Relaxed structures: Rh2Al9

The outermost plane of Al on both faces of a (001) film of Rh2Al9 was replaced by Ni, Ru or Pt. The film has 22 atoms in its cell. They relaxed, at the in-plane lattice that an earlier step gave it.

A (001) film of Rh2Al9, about 9 Å thick, relaxed in PBEsol (VASP):
22
Lattice="6.3191 0 0 0 6.4165 0 0 0 21.3067" pbc="T T F"
Al 0.336 2.951 6.603
Al 3.813 2.027 6.664
Rh 1.667 0.954 7.164
Al 0.904 5.138 8.197
Al 5.838 1.094 8.342
Al 3.396 6.166 8.338
Al 4.785 3.678 8.507
Al 2.122 2.603 8.878
Rh 5.276 5.664 9.909
Al 1.134 0.313 10.573
Al 3.028 4.704 10.597
Al 4.452 1.496 10.709
Al 0.027 3.521 10.733
Rh 2.204 2.455 11.398
Al 5.358 5.811 12.429
Al 2.695 0.47 12.8
Al 4.084 2.957 12.969
Al 1.642 4.302 12.964
Al 0.257 1.929 13.11
Rh 5.813 4.162 14.143
Al 3.667 5.235 14.642
Al 0.825 6.16 14.703

A (001) film of Rh2Al9, about 9 Å thick, relaxed in LDA (SIESTA):
22
Lattice="6.3191 0 0 0 6.4165 0 0 0 21.3067" pbc="T T F"
Al 0.292 2.896 6.625
Al 3.635 2.165 6.835
Rh 1.611 0.959 7.507
Al 0.74 5.094 8.059
Al 5.602 0.99 8.161
Al 3.337 5.854 8.287
Al 4.858 3.566 8.751
Al 2.023 2.857 8.975
Rh 5.281 5.692 9.887
Al 1.231 0.466 10.15
Al 4.41 1.545 10.561
Al 3.07 4.753 10.745
Al 6.249 3.674 11.156
Rh 2.199 2.484 11.419
Al 5.457 6.065 12.332
Al 2.622 0.358 12.556
Al 4.143 2.646 13.02
Al 1.878 4.199 13.146
Al 0.421 1.885 13.247
Rh 5.869 4.167 13.8
Al 3.845 5.373 14.472
Al 0.869 6.104 14.682

A (001) film of Rh2Al9, about 9 Å thick, with Ni for the outermost Al, relaxed in PBEsol (VASP):
22
Lattice="6.3191 0 0 0 6.4165 0 0 0 21.1003" pbc="T T F"
Ni 0.187 2.976 7.181
Ni 3.814 2.031 7.276
Rh 1.591 0.841 7.386
Al 0.791 5.065 8.042
Al 5.647 0.99 8.06
Al 3.404 6.058 8.261
Al 4.823 3.61 8.648
Al 2.071 2.786 8.765
Rh 5.313 5.704 9.855
Al 1.216 0.474 10.078
Al 4.433 1.548 10.484
Al 3.047 4.756 10.617
Al 6.265 3.682 11.022
Rh 2.167 2.496 11.245
Al 5.409 5.994 12.335
Al 2.657 0.402 12.453
Al 4.076 2.849 12.839
Al 1.833 4.199 13.041
Al 0.37 1.857 13.059
Rh 5.889 4.05 13.715
Ni 3.666 5.239 13.825
Ni 0.974 6.184 13.919

A (001) film of Rh2Al9, about 9 Å thick, with Ru for the outermost Al, relaxed in PBEsol (VASP):
22
Lattice="6.3191 0 0 0 6.4165 0 0 0 21.1003" pbc="T T F"
Ru 0.316 3.014 6.926
Rh 1.586 0.695 7.102
Ru 3.922 2.04 7.114
Al 0.896 5.05 8.122
Al 5.833 1.136 8.243
Al 3.475 6.303 8.274
Al 4.855 3.723 8.456
Al 2.091 2.558 8.674
Rh 5.307 5.689 9.871
Al 1.172 0.303 10.396
Al 4.394 1.571 10.495
Al 3.086 4.779 10.606
Al 6.308 3.512 10.704
Rh 2.173 2.481 11.23
Al 5.39 5.766 12.426
Al 2.625 0.515 12.644
Al 4.005 3.095 12.826
Al 1.647 4.345 12.858
Al 0.265 1.842 12.978
Rh 5.894 3.904 13.998
Ru 3.558 5.248 13.986
Ru 0.845 6.222 14.175

A (001) film of Rh2Al9, about 9 Å thick, with Pt for the outermost Al, relaxed in PBEsol (VASP):
22
Lattice="6.3191 0 0 0 6.4165 0 0 0 21.1003" pbc="T T F"
Rh 1.6 0.702 7.073
Pt 3.937 2.006 7.068
Pt 0.22 3.092 7.08
Al 5.819 0.993 8.155
Al 0.926 5.104 8.176
Al 3.398 6.268 8.327
Al 4.733 3.728 8.557
Al 2.085 2.565 8.66
Rh 5.287 5.704 9.906
Al 1.169 0.362 10.364
Al 2.956 4.768 10.507
Al 4.524 1.56 10.593
Al 6.311 3.57 10.737
Rh 2.193 2.496 11.194
Al 5.395 5.773 12.44
Al 2.747 0.519 12.544
Al 4.082 3.06 12.773
Al 0.235 1.895 12.925
Al 1.661 4.201 12.946
Rh 5.88 3.91 14.027
Pt 3.543 5.214 14.032
Pt 0.941 6.3 14.02

A (001) film of Rh2Al9, about 9 Å thick, with Pt for the outermost Al, relaxed in LDA (SIESTA):
22
Lattice="6.3191 0 0 0 6.4165 0 0 0 21.1003" pbc="T T F"
Pt 3.855 2.094 7.114
Pt 0.186 3.062 7.102
Rh 1.578 0.764 7.358
Al 5.672 0.96 8.098
Al 0.838 5.078 8.161
Al 3.427 6.067 8.229
Al 2.084 2.713 8.741
Al 4.801 3.608 8.737
Rh 5.285 5.706 9.882
Al 1.216 0.468 10.098
Al 2.939 4.772 10.527
Al 4.541 1.564 10.574
Al 6.264 3.676 11.002
Rh 2.195 2.498 11.218
Al 2.679 0.4 12.363
Al 5.396 5.921 12.36
Al 0.323 1.869 12.939
Al 4.054 2.859 12.872
Al 1.808 4.168 13.002
Rh 5.902 3.972 13.742
Pt 3.625 5.302 13.986
Pt 0.975 6.27 13.998
